Relaxed structures: BaSe

Films of BaSe with (110) faces were cut to different thicknesses. Each has the bulk's composition, and bare surfaces. The in-plane lattice was held at the bulk's, and all atoms relaxed.

The (110) surface of BaSe (Fm-3m), 6.9 Å film, relaxed in r2SCAN:
6
Lattice="6.6468 0 0 0 4.7 0 0 0 17.6305" pbc="T T F"
Se 0 2.35 6.532
Ba 3.323 2.35 6.598
Ba 0 0 8.815
Se 3.323 0 8.815
Ba 3.323 2.35 11.032
Se 0 2.35 11.098

The (110) surface of BaSe (Fm-3m), 6.9 Å film, relaxed in PBEsol:
6
Lattice="6.5484 0 0 0 4.6305 0 0 0 17.6305" pbc="T T F"
Se 0 2.315 6.566
Ba 3.274 2.315 6.627
Ba 0 0 8.815
Se 3.274 0 8.815
Ba 3.274 2.315 11.003
Se 0 2.315 11.064

The (110) surface of BaSe (Fm-3m), 9.3 Å film, relaxed in r2SCAN:
8
Lattice="6.6468 0 0 0 4.7 0 0 0 19.9457" pbc="T T F"
Se 0 2.35 6.552
Ba 3.323 2.35 6.607
Ba 0 0 8.694
Se 3.323 0 8.712
Se 0 2.35 11.233
Ba 3.323 2.35 11.252
Ba 0 0 13.339
Se 3.323 0 13.394

The (110) surface of BaSe (Fm-3m), 9.3 Å film, relaxed in PBEsol:
8
Lattice="6.5484 0 0 0 4.6305 0 0 0 19.9457" pbc="T T F"
Se 0 2.315 6.612
Ba 3.274 2.315 6.643
Ba 0 0 8.726
Se 3.274 0 8.723
Se 0 2.315 11.223
Ba 3.274 2.315 11.219
Ba 0 0 13.302
Se 3.274 0 13.334

The (110) surface of BaSe (Fm-3m), 11.6 Å film, relaxed in r2SCAN:
10
Lattice="6.6468 0 0 0 4.7 0 0 0 22.2609" pbc="T T F"
Se 0 2.35 6.514
Ba 3.323 2.35 6.582
Ba 0 0 8.711
Se 3.323 0 8.733
Se 0 2.35 11.13
Ba 3.323 2.35 11.13
Ba 0 0 13.549
Se 3.323 0 13.527
Se 0 2.35 15.747
Ba 3.323 2.35 15.679

The (110) surface of BaSe (Fm-3m), 11.6 Å film, relaxed in PBEsol:
10
Lattice="6.5484 0 0 0 4.6305 0 0 0 22.2609" pbc="T T F"
Se 0 2.315 6.584
Ba 3.274 2.315 6.642
Ba 0 0 8.753
Se 3.274 0 8.768
Se 0 2.315 11.13
Ba 3.274 2.315 11.13
Ba 0 0 13.508
Se 3.274 0 13.493
Ba 3.274 2.315 15.619
Se 0 2.315 15.677

The (110) surface of BaSe (Fm-3m), 13.9 Å film, relaxed in r2SCAN:
12
Lattice="6.6468 0 0 0 4.7 0 0 0 24.5761" pbc="T T F"
Se 0 2.35 6.507
Ba 3.323 2.35 6.565
Ba 0 0 8.68
Se 3.323 0 8.695
Se 0 2.35 11.152
Ba 3.323 2.35 11.151
Ba 0 0 13.425
Se 3.323 0 13.424
Se 0 2.35 15.881
Ba 3.323 2.35 15.896
Ba 0 0 18.011
Se 3.323 0 18.069

The (110) surface of BaSe (Fm-3m), 13.9 Å film, relaxed in PBEsol:
12
Lattice="6.5484 0 0 0 4.6305 0 0 0 24.5761" pbc="T T F"
Se 0 2.315 6.6
Ba 3.274 2.315 6.64
Ba 0 0 8.745
Se 3.274 0 8.743
Se 0 2.315 11.176
Ba 3.274 2.315 11.161
Ba 0 0 13.415
Se 3.274 0 13.4
Se 0 2.315 15.833
Ba 3.274 2.315 15.831
Ba 0 0 17.936
Se 3.274 0 17.976
